Relaxed structures: Y4GeBi2Te

One point defect at a time was put into Y4GeBi2Te: Bi-on-Ge antisite; Bi-on-Te antisite; Bi vacancy (site 1 of 2). The perfect cell has 32 atoms. Its lattice was held, and the atoms relaxed.

A neutral Bi-on-Ge antisite in Y4GeBi2Te (P2/m), 32-atom cell, relaxed in r2SCAN:
{"group": "C2/m", "cell": {"a": 15.15, "b": 17.439, "c": 8.781, "beta": 125.38}, "sites": [["Bi", "2a", 0, 0, 0], ["Bi", "2c", 0, 0, 0.5], ["Bi", "2d", 0, 0.5, 0.5], ["Bi", "4h", 0, 0.2552, 0.5], ["Bi", "8j", 0.2498, 0.125, 0.9997], ["Ge", "2b", 0, 0.5, 0], ["Ge", "4g", 0, 0.2505, 0], ["Te", "8j", 0.2498, 0.125, 0.4996], ["Y", "4i", 0.2388, 0.5, 0.2356], ["Y", "4i", 0.2486, 0.5, 0.753], ["Y", "8j", 0.0009, 0.3759, 0.7723], ["Y", "8j", 0.0011, 0.132, 0.7574], ["Y", "8j", 0.2377, 0.25, 0.2343]]}

A neutral Bi-on-Ge antisite in Y4GeBi2Te (P2/m), 32-atom cell, relaxed in PBEsol:
{"group": "C2/m", "cell": {"a": 14.937, "b": 17.183, "c": 8.66, "beta": 125.33}, "sites": [["Bi", "2a", 0, 0, 0], ["Bi", "2c", 0, 0, 0.5], ["Bi", "2d", 0, 0.5, 0.5], ["Bi", "4h", 0, 0.2558, 0.5], ["Bi", "8j", 0.2498, 0.125, 0.4997], ["Ge", "2b", 0, 0.5, 0], ["Ge", "4g", 0, 0.2507, 0], ["Te", "8j", 0.2498, 0.125, 0], ["Y", "4i", 0.239, 0.5, 0.2405], ["Y", "4i", 0.249, 0.5, 0.7466], ["Y", "8j", 0.0003, 0.3761, 0.2291], ["Y", "8j", 0.0003, 0.132, 0.2438], ["Y", "8j", 0.2385, 0.2501, 0.2403]]}

A neutral Bi-on-Te antisite in Y4GeBi2Te (P2/m), 32-atom cell, relaxed in r2SCAN:
{"group": "C2/m", "cell": {"a": 15.15, "b": 17.439, "c": 8.781, "beta": 125.38}, "sites": [["Bi", "2a", 0, 0, 0], ["Bi", "2b", 0, 0.5, 0], ["Bi", "2d", 0, 0.5, 0.5], ["Bi", "4g", 0, 0.2504, 0], ["Bi", "8j", 0.249, 0.1253, 0.4999], ["Ge", "8j", 0.249, 0.1254, 0.9983], ["Te", "2c", 0, 0, 0.5], ["Te", "4h", 0, 0.2497, 0.5], ["Y", "4i", 0.2493, 0.5, 0.2312], ["Y", "4i", 0.2499, 0, 0.2332], ["Y", "8j", 0.0109, 0.376, 0.7624], ["Y", "8j", 0.0116, 0.1253, 0.7653], ["Y", "8j", 0.2491, 0.2502, 0.2313]]}

A neutral Bi-on-Te antisite in Y4GeBi2Te (P2/m), 32-atom cell, relaxed in PBEsol:
{"group": "C2/m", "cell": {"a": 14.937, "b": 17.183, "c": 8.66, "beta": 125.33}, "sites": [["Bi", "2a", 0, 0, 0], ["Bi", "2c", 0, 0, 0.5], ["Bi", "2d", 0, 0.5, 0.5], ["Bi", "4h", 0, 0.2499, 0.5], ["Bi", "8j", 0.2493, 0.3748, 0.4987], ["Ge", "8j", 0.2492, 0.3747, 0.9999], ["Te", "2b", 0, 0.5, 0], ["Te", "4g", 0, 0.2502, 0], ["Y", "4i", 0.2498, 0.5, 0.7669], ["Y", "4i", 0.2499, 0, 0.7678], ["Y", "8j", 0.0107, 0.1246, 0.7597], ["Y", "8j", 0.0111, 0.3748, 0.7595], ["Y", "8j", 0.25, 0.25, 0.7676]]}

A neutral Bi vacancy (site 1 of 2) in Y4GeBi2Te (P2/m), 32-atom cell, relaxed in r2SCAN:
{"group": "C2/m", "cell": {"a": 15.15, "b": 17.439, "c": 8.781, "beta": 125.38}, "sites": [["Bi", "2b", 0, 0.5, 0], ["Bi", "4g", 0, 0.2492, 0], ["Bi", "8j", 0.2476, 0.1239, 0.4953], ["Ge", "8j", 0.2486, 0.1244, 0.0005], ["Te", "2c", 0, 0, 0.5], ["Te", "2d", 0, 0.5, 0.5], ["Te", "4h", 0, 0.2464, 0.5], ["Y", "4i", 0.2459, 0, 0.2266], ["Y", "4i", 0.2497, 0.5, 0.2309], ["Y", "8j", 0.0112, 0.3748, 0.7637], ["Y", "8j", 0.0123, 0.1228, 0.769], ["Y", "8j", 0.2493, 0.2496, 0.2317]]}

A neutral Bi vacancy (site 1 of 2) in Y4GeBi2Te (P2/m), 32-atom cell, relaxed in PBEsol:
{"group": "C2/m", "cell": {"a": 14.937, "b": 17.183, "c": 8.66, "beta": 125.33}, "sites": [["Bi", "2c", 0, 0, 0.5], ["Bi", "4h", 0, 0.2507, 0.5], ["Bi", "8j", 0.2481, 0.3759, 0.5], ["Ge", "8j", 0.2489, 0.3755, 0.9972], ["Te", "2a", 0, 0, 0], ["Te", "2b", 0, 0.5, 0], ["Te", "4g", 0, 0.2546, 0], ["Y", "4i", 0.2459, 0.5, 0.765], ["Y", "4i", 0.2496, 0.5, 0.2309], ["Y", "8j", 0.0108, 0.1254, 0.7603], ["Y", "8j", 0.0118, 0.378, 0.7552], ["Y", "8j", 0.2499, 0.2504, 0.7675]]}
